Tetragonal Ti2Fe2Rh2ZnAl from first principles

Ti2Fe2Rh2ZnAl was modelled from Ti2Fe2Rh2GaAl (P-4m2) by replacing Ga by Zn.

Structure relaxed by PBEsol in our DFT code. Relaxed separately: the machine-learned potential PET-OMat-S and BEEF-vdW (VASP).

Computing times, on virtual CPUs of a shared AMD EPYC server
Method | k-points | One run
PBEsol (our DFT code) | 10×10×7 | 2 min on 1 CPU
BEEF-vdW (VASP) | 10×10×7 | not given
r2SCAN (our DFT code) | 10×10×7 | 2.4 min on 1 CPU
RPA@r2SCAN (VASP) | n/a | not given
PET-OMat-S | n/a | under 1 s on 1 CPU
One run is the wall time to compute the 8-atom cell from scratch, at fixed geometry with those k-points, plus any analysis of its bands, orbitals and charges, which differs between methods. The RPA's time for a cell covers about twenty starts of its program, on the primitive cell and several k-meshes, which count as one run.

BEEF-vdW is a GGA with nonlocal correlation for dispersion forces, fitted with surface chemistry in mind. The density of states is a broadened average over interpolated bands, and can be 20% or more from the value at the Fermi level itself. The spins were started parallel, and another order may lie lower.

data_Ti2Fe2Rh2ZnAl
_symmetry_space_group_name_H-M 'P-4m2'
_symmetry_Int_Tables_number 115
_cell_length_a 4.169
_cell_length_b 4.169
_cell_length_c 5.899
_cell_angle_alpha 90
_cell_angle_beta 90
_cell_angle_gamma 90
loop_
_atom_site_label
_atom_site_fract_x
_atom_site_fract_y
_atom_site_fract_z
Al1 0 0 0.5
Ti1 0 0 0
Ti2 0.5 0.5 0.5
Fe1 0 0.5 0.2512
Zn1 0.5 0.5 0
Rh1 0.5 0 0.2535

Property | PBEsol | PET-OMat-S | BEEF-vdW
Formation energy (eV/atom) | −0.602 | −0.582 | −0.563
Spin moment per atom (μB) | 0.04 | n/a | 0.04
Volume per atom (Å³) | 12.82 | 13.32 | 13.40
Bulk modulus (GPa) | 209 | 179 | n/a
Density of states at E_F (states/eV per atom) | 0.90 | n/a | 0.87
Shear modulus (GPa) | 96 | 87 | n/a
Debye temperature from elasticity (K) | 486 | 467 | n/a
Highest phonon at Γ (cm⁻¹) | 364 | 347 | n/a

It has no band gap in PBEsol, and the states at the Fermi level are mainly Fe d. The hybrid HSE03 in our DFT code has no result, as its electronic state failed the program's own checks.

At 0 K, PBEsol finds no imaginary vibration at the zone centre. The RPA's numerical error is about 5 meV per atom in a crystal with a clear gap and 15 in one without, or at times three times that, so it doesn't resolve smaller differences. Its formation energies count from magnetic elements whose own energies can be 0.1 to 0.2 eV per atom off. In RPA@r2SCAN (VASP), at the PBEsol geometry and so with some strain energy, this crystal's formation energy from the elements is −0.561 eV/atom.